Trigonal Pb3HgSe4 from first principles

Pb3HgSe4 was modelled from Cd3HgSe4 (R3m; itself made from CdSe by substitution) by replacing Cd by Pb.

The geometry is from PBEsol (VASP, 450 eV cutoff) under symmetry constraints. Values from the machine-learned potential PET-OMAD-S follow a separate relaxation.

Computing times, on virtual CPUs of a shared server
Method | k-points | One run
PBEsol (VASP) | 9×9×9 | 2.5 min on 4 CPUs
PET-OMAD-S | n/a | under 1 s on 1 CPU
One run is the wall time to compute the 8-atom cell from scratch, at fixed geometry with those k-points, plus any analysis of its bands, orbitals and charges, which differs between methods.

The cell's proportions changed by 24% as it relaxed. A machine-learned potential finds that this structure, once disturbed, distorts and gains at least 98 meV per atom. Spin-orbit coupling is left out of the properties listed below, though the crystal holds Hg and Pb. In PBEsol, the valence edge lies off the points of symmetry and was only roughly located, which at times puts the hole mass 10% or more off.

data_Pb3HgSe4
_symmetry_space_group_name_H-M 'R3m'
_symmetry_Int_Tables_number 160
_cell_length_a 4.316
_cell_length_b 4.316
_cell_length_c 52.336
_cell_angle_alpha 90
_cell_angle_beta 90
_cell_angle_gamma 120
loop_
_atom_site_label
_atom_site_fract_x
_atom_site_fract_y
_atom_site_fract_z
Se1 0 0 0.6919
Se2 0 0 0.4461
Se3 0 0 0.1815
Se4 0 0 0.9374
Pb1 0 0 0.9979
Pb2 0 0 0.7527
Pb3 0 0 0.2433
Hg1 0 0 0.4991

Hg has 4 Se at 2.62 to 2.77 Å; Pb has 4 Se at 2.86 to 3.23 Å.

Property | Method and value
Band gap (eV) | PBEsol gives 0.33
Formation energy (eV/atom) | PBEsol gives −0.265, PET-OMAD-S gives −0.274
Volume per atom (Å³) | PBEsol gives 35.18, PET-OMAD-S gives 35.12
Harmonic-mean electron mass (m_e) | PBEsol gives 0.127
Harmonic-mean hole mass (m_e) | PBEsol gives 0.50

In PBEsol the gap is indirect; the valence edge is mainly Se p. Local-orbital LDA in the program CP2K disagrees on the harmonic-mean electron mass, giving 0.447 m_e.

At 0 K, PET-OMAD-S finds it unstable, with imaginary vibration at the zone centre (down to 25i cm⁻¹).